Trigonal Hf3CN from first principles

Hf3CN was built from Zr3CN (R-3; itself made from Zr3N2 by substitution) by replacing Zr by Hf.

The geometry is from PBEsol (VASP, 520 eV cutoff) under symmetry constraints. Values from the machine-learned potential PET-OMat-S follow a separate relaxation.

Computing times, on virtual CPUs of a shared server
Method | k-points | One run
PBEsol (VASP) | 7×7×7 | 2.6 min on 2 CPUs
MS2 (VASP) | 7×7×7 | 4.2 min on 4 CPUs
PET-OMat-S | n/a | under 1 s on 1 CPU
One run is the wall time to compute the 10-atom cell from scratch, at fixed geometry with those k-points, plus any analysis of its bands, orbitals and charges, which differs between methods.

The density of states is a broadened average over interpolated bands, and can be 20% or more from the value at the Fermi level itself. The formation energy's elemental references include diamond-cubic C.

The crystal is trigonal (R-3). Its primitive cell in fractional coordinates:
a, b, c = 6.109, 6.109, 6.109 Å; α, β, γ = 54.21°, 54.21°, 54.21°
C 0.1609 0.1609 0.1609
C 0.8391 0.8391 0.8391
N 0.3381 0.3381 0.3381
N 0.6619 0.6619 0.6619
Hf 0.4269 0.0764 0.7473
Hf 0.7473 0.4269 0.0764
Hf 0.0764 0.7473 0.4269
Hf 0.9236 0.2527 0.5731
Hf 0.2527 0.5731 0.9236
Hf 0.5731 0.9236 0.2527

Formation energy (eV/atom): PBEsol gives −1.177, PET-OMat-S gives −1.107
Volume per atom (Å³): PBEsol gives 13.94, PET-OMat-S gives 14.36
Bulk modulus (GPa): PET-OMat-S gives 193
Density of states within 0.4 eV of E_F (states/eV per atom): PBEsol gives 0.54

It has no band gap in PBEsol, and the states at the Fermi level are mainly Hf d.

At 0 K, PET-OMat-S finds no imaginary vibration in a supercell of 80 atoms.